Relaxed structures: Cd2SSe

Biaxial strain was applied to Cd2SSe in the (0001) plane. Positive strain is tensile. Indices refer to the conventional cell of the ordered crystal (R-3m). On the cubic axes of the simpler crystal in which S and Se aren't told apart, (0001) is of the type {111}. The atoms and the rest of the lattice relaxed, so that the only stress is the imposed one.

Cd2SSe (R-3m), -1.6% biaxial strain in the (0001) plane, relaxed in PBE (Quantum ESPRESSO):
{"group": "R-3m", "cell": {"a": 3.911, "c": 19.79}, "sites": [["Cd", "6c", 0, 0, 0.2468], ["S", "3b", 0, 0, 0.5], ["Se", "3a", 0, 0, 0]]}

Cd2SSe (R-3m), -0.8% biaxial strain in the (0001) plane, relaxed in PBE (Quantum ESPRESSO):
{"group": "R-3m", "cell": {"a": 3.943, "c": 19.651}, "sites": [["Cd", "6c", 0, 0, 0.2468], ["S", "3b", 0, 0, 0.5], ["Se", "3a", 0, 0, 0]]}

Cd2SSe (R-3m), +0.8% biaxial strain in the (0001) plane, relaxed in PBE (Quantum ESPRESSO):
{"group": "R-3m", "cell": {"a": 4.006, "c": 19.374}, "sites": [["Cd", "6c", 0, 0, 0.2468], ["S", "3b", 0, 0, 0.5], ["Se", "3a", 0, 0, 0]]}

Cd2SSe (R-3m), +1.6% biaxial strain in the (0001) plane, relaxed in PBE (Quantum ESPRESSO):
{"group": "R-3m", "cell": {"a": 4.038, "c": 19.234}, "sites": [["Cd", "6c", 0, 0, 0.2468], ["S", "3b", 0, 0, 0.5], ["Se", "3a", 0, 0, 0]]}

Cd2SSe (R-3m), +1.6% biaxial strain in the (0001) plane, other dimensions held, relaxed in PBE (Quantum ESPRESSO):
{"group": "R-3m", "cell": {"a": 4.038, "c": 19.509}, "sites": [["Cd", "6c", 0, 0, 0.2468], ["S", "3b", 0, 0, 0.5], ["Se", "3a", 0, 0, 0]]}
